Relaxed structures: SrCa4O5

Biaxial strain was applied to SrCa4O5 in the (001) plane. Positive strain is tensile. Indices refer to the conventional cell of the ordered crystal (C2/m). On the cubic axes of the simpler crystal in which Ca and Sr aren't told apart, (001) is of the type {311}. The atoms and the rest of the lattice relaxed, so that the only stress is the imposed one.

SrCa4O5 (C2/m), relaxed in r2SCAN:
{"group": "C2/m", "cell": {"a": 11.428, "b": 3.44, "c": 8.451, "beta": 119.49}, "sites": [["Ca", "4i", 0.101, 0.5, 0.4047], ["Ca", "4i", 0.1979, 0, 0.7962], ["O", "2c", 0, 0, 0.5], ["O", "4i", 0.105, 0.5, 0.8926], ["O", "4i", 0.2039, 0, 0.3082], ["Sr", "2a", 0, 0, 0]]}

SrCa4O5 (C2/m), -1.6% biaxial strain in the (001) plane, relaxed in r2SCAN:
{"group": "C2/m", "cell": {"a": 11.245, "b": 3.385, "c": 8.489, "beta": 118.97}, "sites": [["Ca", "4i", 0.1009, 0.5, 0.4045], ["Ca", "4i", 0.198, 0, 0.7955], ["O", "2c", 0, 0, 0.5], ["O", "4i", 0.1049, 0.5, 0.8917], ["O", "4i", 0.2035, 0, 0.3081], ["Sr", "2a", 0, 0, 0]]}

SrCa4O5 (C2/m), -1.6% biaxial strain in the (001) plane, relaxed in PBEsol:
{"group": "C2/m", "cell": {"a": 11.177, "b": 3.365, "c": 8.438, "beta": 118.98}, "sites": [["Ca", "4i", 0.1009, 0.5, 0.4045], ["Ca", "4i", 0.198, 0, 0.7955], ["O", "2c", 0, 0, 0.5], ["O", "4i", 0.1048, 0.5, 0.8918], ["O", "4i", 0.2035, 0, 0.3081], ["Sr", "2a", 0, 0, 0]]}

SrCa4O5 (C2/m), -0.8% biaxial strain in the (001) plane, relaxed in r2SCAN:
{"group": "C2/m", "cell": {"a": 11.337, "b": 3.413, "c": 8.469, "beta": 119.22}, "sites": [["Ca", "4i", 0.101, 0.5, 0.4046], ["Ca", "4i", 0.198, 0, 0.7959], ["O", "2c", 0, 0, 0.5], ["O", "4i", 0.1049, 0.5, 0.8922], ["O", "4i", 0.2037, 0, 0.3082], ["Sr", "2a", 0, 0, 0]]}

SrCa4O5 (C2/m), -0.8% biaxial strain in the (001) plane, relaxed in PBEsol:
{"group": "C2/m", "cell": {"a": 11.268, "b": 3.392, "c": 8.417, "beta": 119.22}, "sites": [["Ca", "4i", 0.101, 0.5, 0.4046], ["Ca", "4i", 0.198, 0, 0.7959], ["O", "2c", 0, 0, 0.5], ["O", "4i", 0.1048, 0.5, 0.8923], ["O", "4i", 0.2037, 0, 0.3081], ["Sr", "2a", 0, 0, 0]]}

SrCa4O5 (C2/m), +0.8% biaxial strain in the (001) plane, relaxed in r2SCAN:
{"group": "C2/m", "cell": {"a": 11.52, "b": 3.468, "c": 8.437, "beta": 119.78}, "sites": [["Ca", "4i", 0.1011, 0.5, 0.4048], ["Ca", "4i", 0.1978, 0, 0.7966], ["O", "2c", 0, 0, 0.5], ["O", "4i", 0.105, 0.5, 0.893], ["O", "4i", 0.2041, 0, 0.3083], ["Sr", "2a", 0, 0, 0]]}

SrCa4O5 (C2/m), +0.8% biaxial strain in the (001) plane, relaxed in PBEsol:
{"group": "C2/m", "cell": {"a": 11.449, "b": 3.447, "c": 8.385, "beta": 119.77}, "sites": [["Ca", "4i", 0.1011, 0.5, 0.4048], ["Ca", "4i", 0.1978, 0, 0.7966], ["O", "2c", 0, 0, 0.5], ["O", "4i", 0.1049, 0.5, 0.8932], ["O", "4i", 0.2041, 0, 0.3082], ["Sr", "2a", 0, 0, 0]]}

SrCa4O5 (C2/m), +1.6% biaxial strain in the (001) plane, relaxed in r2SCAN:
{"group": "C2/m", "cell": {"a": 11.611, "b": 3.495, "c": 8.427, "beta": 120.08}, "sites": [["Ca", "4i", 0.1011, 0.5, 0.4049], ["Ca", "4i", 0.1978, 0, 0.7969], ["O", "2c", 0, 0, 0.5], ["O", "4i", 0.1049, 0.5, 0.8934], ["O", "4i", 0.2043, 0, 0.3083], ["Sr", "2a", 0, 0, 0]]}

SrCa4O5 (C2/m), +1.6% biaxial strain in the (001) plane, relaxed in PBEsol:
{"group": "C2/m", "cell": {"a": 11.54, "b": 3.474, "c": 8.374, "beta": 120.08}, "sites": [["Ca", "4i", 0.1011, 0.5, 0.4049], ["Ca", "4i", 0.1977, 0, 0.7969], ["O", "2c", 0, 0, 0.5], ["O", "4i", 0.1049, 0.5, 0.8936], ["O", "4i", 0.2043, 0, 0.3082], ["Sr", "2a", 0, 0, 0]]}

SrCa4O5 (C2/m), +1.6% biaxial strain in the (001) plane, other dimensions held, relaxed in r2SCAN:
{"group": "C2/m", "cell": {"a": 11.611, "b": 3.495, "c": 8.484, "beta": 119.88}, "sites": [["Ca", "4i", 0.1013, 0.5, 0.4052], ["Ca", "4i", 0.1975, 0, 0.7967], ["O", "2c", 0, 0, 0.5], ["O", "4i", 0.1048, 0.5, 0.8931], ["O", "4i", 0.2043, 0, 0.3082], ["Sr", "2a", 0, 0, 0]]}

SrCa4O5 (C2/m), +1.6% biaxial strain in the (001) plane, other dimensions held, relaxed in PBEsol:
{"group": "C2/m", "cell": {"a": 11.54, "b": 3.474, "c": 8.432, "beta": 119.88}, "sites": [["Ca", "4i", 0.1014, 0.5, 0.4051], ["Ca", "4i", 0.1974, 0, 0.7967], ["O", "2c", 0, 0, 0.5], ["O", "4i", 0.1047, 0.5, 0.8932], ["O", "4i", 0.2042, 0, 0.3082], ["Sr", "2a", 0, 0, 0]]}
